Ta2CrN3 (P-62m)

Ta2CrN3 was built from Ta2VN3 (P-62m; itself made from TaN by substitution) by replacing V by Cr.

Method
PBEsol: plane-wave DFT (VASP), gave the structure
MACE-MPA-0: machine-learned potential, relaxed for itself

Computing times, on virtual CPUs of a shared server
Method | k-points | One run
PBEsol (VASP) | 8×8×13 | 1.8 min on 1 CPU
MACE-MPA-0 | n/a | under 1 s on 1 CPU
One run is the wall time to compute the 6-atom cell from scratch, at fixed geometry with those k-points, plus any analysis of its bands, orbitals and charges, which differs between methods.

The density of states is a broadened average over interpolated bands, and can be 20% or more from the value at the Fermi level itself. Bulk Ta2CrN3 was computed with parallel spins. At its relaxed geometry under PBEsol, the lower of two antiparallel starts ends about 25 meV per magnetic atom higher, and no other order was tried.

Properties
Formation energy (eV/atom): PBEsol gives −1.119, MACE-MPA-0 gives −0.765
Spin moment per atom (μB): PBEsol gives 0.25
Volume per atom (Å³): PBEsol gives 10.62, MACE-MPA-0 gives 10.74
Density of states at E_F (states/eV per atom): PBEsol gives 0.31

It has no band gap in PBEsol, and the states at the Fermi level are mainly Cr d and Ta d.

Stability
At 0 K, MACE-MPA-0 finds it unstable, with imaginary vibration at the zone centre (down to 134i cm⁻¹).

Structure
The crystal is hexagonal (P-62m). Its primitive cell in extended XYZ format, in Å:
6
Lattice="5.0584 0 0 -2.5292 4.3807 0 0 0 2.8754" pbc="T T T"
N 1.899 0 0
N 1.58 2.736 0
N -0.949 1.644 0
Cr 0 0 0
Ta 0 2.92 1.438
Ta 2.529 1.46 1.438